Computed properties of Hf6W3PdAu2 (Cmmm)

This crystal was built from Hf2MoPd (P4/mmm) by replacing Mo by W, then replacing 66.7% of the Pd by Au in an ordered pattern.

r2SCAN: meta-GGA DFT, gave the structure
PBEsol: plane-wave DFT, relaxed for itself
PET-MAD-S 1.6: machine-learned potential, relaxed for itself

Computing times, on virtual CPUs of a shared AMD EPYC server
Method | k-points | One run
r2SCAN | 7×5×7 | 2.7 min on 1 CPU
PBEsol | 7×5×7 | 98 s on 1 CPU
r2SCAN+D3(BJ) | 7×5×7 | 1.9 min on 1 CPU
PET-MAD-S 1.6 | n/a | under 1 s on 1 CPU
One run is the wall time to compute the 12-atom cell from scratch, at fixed geometry with those k-points, plus any analysis of its bands, orbitals and charges, which differs between methods.

The density of states is a broadened average over interpolated bands, and can be 20% or more from the value at the Fermi level itself.

data_Hf6W3PdAu2
_symmetry_space_group_name_H-M 'Cmmm'
_symmetry_Int_Tables_number 65
_cell_length_a 4.737
_cell_length_b 14.226
_cell_length_c 6.623
_cell_angle_alpha 90
_cell_angle_beta 90
_cell_angle_gamma 90
loop_
_atom_site_label
_atom_site_fract_x
_atom_site_fract_y
_atom_site_fract_z
W1 0 0.5 0
W2 0 0.1668 0
Pd1 0 0.5 0.5
Au1 0 0.1659 0.5
Hf1 0 0 0.2387
Hf2 0 0.3346 0.2376

At 0 K, r2SCAN finds no imaginary vibration at the zone centre. Its r2SCAN energy of mixing from Hf2WPd and Hf2WAu in the P4/mmm structure is +4 meV/atom.

Property | r2SCAN | PBEsol | PET-MAD-S 1.6
Formation energy (eV/atom) | −0.300 | −0.307 | −0.312
Volume per atom (Å³) | 18.60 | 18.19 | 18.55
Bulk modulus (GPa) | n/a | 172 | 143
Density of states within 0.4 eV of E_F (states/eV per atom) | 0.71 | 0.74 | n/a
Shear modulus (GPa) | n/a | 61 | 56
Debye temperature from elasticity (K) | n/a | 247 | 237

It has no band gap in r2SCAN, and the states at the Fermi level are mainly Hf d and W d.